Relaxed structures: Mg2Cd2S3Te

One point defect at a time was put into Mg2Cd2S3Te: S vacancy (next to 3 Cd and 1 Mg); Cd vacancy (site 1 of 2); Te vacancy. The perfect cell has 32 atoms. Its lattice was held, and the atoms relaxed.

Mg2Cd2S3Te (R3m), relaxed in r2SCAN:
{"group": "R3m", "cell": {"a": 4.214, "c": 41.437}, "sites": [["Cd", "3a", 0, 0, 0.2509], ["Cd", "3a", 0, 0, 0.9986], ["Mg", "3a", 0, 0, 0.5063], ["Mg", "3a", 0, 0, 0.7439], ["S", "3a", 0, 0, 0.1893], ["S", "3a", 0, 0, 0.6849], ["S", "3a", 0, 0, 0.9372], ["Te", "3a", 0, 0, 0.439]]}

A neutral S vacancy (next to 3 Cd and 1 Mg) in Mg2Cd2S3Te (R3m), 32-atom cell, relaxed in r2SCAN:
{"group": "R3m", "cell": {"a": 8.427, "c": 41.437}, "sites": [["Cd", "3a", 0, 0, 0.0006], ["Cd", "3a", 0, 0, 0.7465], ["Cd", "9b", 0.0003, 0.5001, 0.7489], ["Cd", "9b", 0.0362, 0.5181, 0.9992], ["Mg", "3a", 0, 0, 0.2596], ["Mg", "3a", 0, 0, 0.4938], ["Mg", "9b", 0.0001, 0.5001, 0.4941], ["Mg", "9b", 0.0016, 0.5008, 0.2573], ["S", "3a", 0, 0, 0.0626], ["S", "3a", 0, 0, 0.8096], ["S", "9b", 0.0002, 0.5001, 0.8108], ["S", "9b", 0.004, 0.502, 0.316], ["S", "9b", 0.0044, 0.5022, 0.0612], ["Te", "3a", 0, 0, 0.5611], ["Te", "9b", 0.1682, 0.3363, 0.8959]]}

A neutral S vacancy (next to 3 Cd and 1 Mg) in Mg2Cd2S3Te (R3m), 32-atom cell, relaxed in PBEsol:
{"group": "R3m", "cell": {"a": 8.366, "c": 41.22}, "sites": [["Cd", "3a", 0, 0, 0.0007], ["Cd", "3a", 0, 0, 0.7467], ["Cd", "9b", 0.0004, 0.5002, 0.7487], ["Cd", "9b", 0.0302, 0.5151, 0.9993], ["Mg", "3a", 0, 0, 0.2633], ["Mg", "3a", 0, 0, 0.4932], ["Mg", "9b", 0.0004, 0.5002, 0.257], ["Mg", "9b", 0.1668, 0.3337, 0.8274], ["S", "3a", 0, 0, 0.0624], ["S", "3a", 0, 0, 0.8094], ["S", "9b", 0.0005, 0.5002, 0.8103], ["S", "9b", 0.0032, 0.5016, 0.3162], ["S", "9b", 0.0041, 0.502, 0.0611], ["Te", "3a", 0, 0, 0.5605], ["Te", "9b", 0.1709, 0.3418, 0.8959]]}

A neutral Cd vacancy (site 1 of 2) in Mg2Cd2S3Te (R3m), 32-atom cell, spin-polarized, relaxed in r2SCAN:
{"group": "R3m", "cell": {"a": 8.427, "c": 41.437}, "sites": [["Cd", "3a", 0, 0, 0.7477], ["Cd", "9b", 0.0151, 0.5075, 0.7468], ["Cd", "9b", 0.1706, 0.3413, 0.3356], ["Mg", "3a", 0, 0, 0.2598], ["Mg", "3a", 0, 0, 0.4899], ["Mg", "9b", 0.0012, 0.5006, 0.26], ["Mg", "9b", 0.1672, 0.3343, 0.8244], ["S", "3a", 0, 0, 0.0586], ["S", "3a", 0, 0, 0.3173], ["S", "3a", 0, 0, 0.8108], ["S", "9b", 0.0008, 0.5004, 0.8102], ["S", "9b", 0.0019, 0.5009, 0.0639], ["S", "9b", 0.1671, 0.3342, 0.6502], ["Te", "3a", 0, 0, 0.5595], ["Te", "9b", 0.1669, 0.3338, 0.8939]]}

A neutral Cd vacancy (site 1 of 2) in Mg2Cd2S3Te (R3m), 32-atom cell, spin-polarized, relaxed in PBEsol:
{"group": "R3m", "cell": {"a": 8.366, "c": 41.22}, "sites": [["Cd", "3a", 0, 0, 0.7474], ["Cd", "9b", 0.0159, 0.5079, 0.7465], ["Cd", "9b", 0.1721, 0.3442, 0.3353], ["Mg", "3a", 0, 0, 0.2606], ["Mg", "3a", 0, 0, 0.4895], ["Mg", "9b", 0.0015, 0.5008, 0.261], ["Mg", "9b", 0.1672, 0.3343, 0.8239], ["S", "3a", 0, 0, 0.0577], ["S", "3a", 0, 0, 0.3183], ["S", "3a", 0, 0, 0.8103], ["S", "9b", 0.0007, 0.5004, 0.8097], ["S", "9b", 0.002, 0.501, 0.0637], ["S", "9b", 0.1702, 0.3403, 0.6514], ["Te", "3a", 0, 0, 0.5595], ["Te", "9b", 0.1667, 0.3334, 0.8936]]}

A neutral Te vacancy in Mg2Cd2S3Te (R3m), 32-atom cell, relaxed in r2SCAN:
{"group": "R3m", "cell": {"a": 8.427, "c": 41.437}, "sites": [["Cd", "3a", 0, 0, 0.7499], ["Cd", "3a", 0, 0, 0.9974], ["Cd", "9b", 0.0036, 0.5018, 0.7489], ["Cd", "9b", 0.1673, 0.3347, 0.3347], ["Mg", "3a", 0, 0, 0.2559], ["Mg", "3a", 0, 0, 0.4888], ["Mg", "9b", 0.0022, 0.5011, 0.4963], ["Mg", "9b", 0.0592, 0.5296, 0.2541], ["S", "3a", 0, 0, 0.0611], ["S", "3a", 0, 0, 0.3154], ["S", "3a", 0, 0, 0.8118], ["S", "9b", 0.0001, 0.5001, 0.0634], ["S", "9b", 0.0046, 0.5023, 0.3137], ["S", "9b", 0.1667, 0.3335, 0.1452], ["Te", "9b", 0.0091, 0.5046, 0.5633]]}

A neutral Te vacancy in Mg2Cd2S3Te (R3m), 32-atom cell, relaxed in PBEsol:
{"group": "R3m", "cell": {"a": 8.366, "c": 41.22}, "sites": [["Cd", "3a", 0, 0, 0.7497], ["Cd", "3a", 0, 0, 0.9979], ["Cd", "9b", 0.0033, 0.5017, 0.7488], ["Cd", "9b", 0.1674, 0.3348, 0.3349], ["Mg", "3a", 0, 0, 0.256], ["Mg", "3a", 0, 0, 0.4884], ["Mg", "9b", 0.0022, 0.5011, 0.4961], ["Mg", "9b", 0.0617, 0.5308, 0.2543], ["S", "3a", 0, 0, 0.0612], ["S", "3a", 0, 0, 0.3159], ["S", "3a", 0, 0, 0.8113], ["S", "9b", 0.0001, 0.5, 0.0634], ["S", "9b", 0.0007, 0.5003, 0.8114], ["S", "9b", 0.0042, 0.5021, 0.3141], ["Te", "9b", 0.011, 0.5055, 0.5633]]}
